Crystal record: Ag4Sn2Se3STe2 (P1)

Ag4Sn2Se3STe2 was derived from Ag2SnSe2Te (Cmc21) by replacing 25% of the Se by S in an ordered pattern.

The geometry is from r2SCAN (our DFT code, 500 eV cutoff). Single-point runs followed with G0W0@r2SCAN (VASP).

Computing times, on virtual CPUs of a shared AMD EPYC server
Method | k-points | One run
r2SCAN (our DFT code) | 4×4×3 | 3.3 min on 1 CPU
r2SCANh (our DFT code) | 2×2×2 | 94 s on 2 CPUs
HSE06 (our DFT code) | 2×2×2 | 1.8 min on 1 CPU
G0W0@r2SCAN (VASP) | 2×2×2 | not given
evGW@r2SCAN (VASP) | 2×2×1 | not given
One run is the wall time to compute the 12-atom cell from scratch, at fixed geometry with those k-points, plus any analysis of its bands, orbitals and charges, which differs between methods. Semilocal runs correct the energies, forces and stresses of r2SCANh (our DFT code) and HSE06 (our DFT code) for a coarse k-mesh, and a single run's time leaves them out.

The G0W0@r2SCAN gap is rough, as its basis and k-mesh aren't fully converged. Spin-orbit coupling is left out of the properties listed below, though the crystal holds Te. The formation energy's elemental references include the S8 molecule.

The crystal is triclinic (P1). Its primitive cell in fractional coordinates:
a, b, c = 7.411, 7.43, 7.24 Å; α, β, γ = 89.77°, 89.79°, 61.19°
S 0.99 0.3359 0.3685
Se 0.0005 0.6588 0.8631
Se 0.6689 0.999 0.363
Se 0.3307 0.0028 0.8593
Ag 0.0257 0.3238 0.0233
Ag 0.9867 0.6559 0.4971
Ag 0.6709 0.9837 0.9972
Ag 0.3164 0.0359 0.4926
Sn 0.6868 0.3167 0.4562
Sn 0.3157 0.6834 0.9536
Te 0.6786 0.3297 0.8479
Te 0.3291 0.6746 0.3464

Property | Method and value
Band gap (eV) | r2SCAN gives 0.34, G0W0@r2SCAN gives 0.62
Formation energy (eV/atom) | r2SCAN gives −0.242
Volume per atom (Å³) | r2SCAN gives 29.11

In r2SCAN the gap is direct; the valence edge is mainly Se p and Ag d. evGW@r2SCAN tends to overestimate gaps. The self-consistent evGW@r2SCAN in the program VASP gives a band gap of 0.61 eV. PBEsol in our DFT code disagrees on the band gap, giving 0.00 eV. Local-orbital PBEsol in the program CP2K disagrees on the band gap, giving 0.02 eV.

At 0 K, r2SCAN finds no imaginary vibration at the zone centre.